Relaxed structures: Sn2WSiO8

In Sn2WSiO8, every Sn atom was replaced by Zr or Hf. Each began in the structure of Sn2WSiO8, and the atoms and the lattice relaxed within its symmetry.

Zr2WSiO8 (R3m), unstable to distortion according to a learned potential, relaxed in PBEsol (VASP):
{"group": "R3m", "cell": {"a": 5.94, "c": 30.585}, "sites": [["O", "3a", 0, 0, 0.1772], ["O", "3a", 0, 0, 0.6905], ["O", "9b", 0.1704, 0.3407, 0.2709], ["O", "9b", 0.1826, 0.3652, 0.7731], ["Si", "3a", 0, 0, 0.124], ["W", "3a", 0, 0, 0.6295], ["Zr", "3a", 0, 0, 0.2418], ["Zr", "3a", 0, 0, 0.755]]}

Hf2WSiO8 (R3m), unstable to distortion according to a learned potential, relaxed in PBEsol (VASP):
{"group": "R3m", "cell": {"a": 5.899, "c": 30.417}, "sites": [["Hf", "3a", 0, 0, 0.2449], ["Hf", "3a", 0, 0, 0.7582], ["O", "3a", 0, 0, 0.3087], ["O", "3a", 0, 0, 0.8223], ["O", "9b", 0.0055, 0.5027, 0.0633], ["O", "9b", 0.03, 0.515, 0.56], ["Si", "3a", 0, 0, 0.8757], ["W", "3a", 0, 0, 0.3704]]}
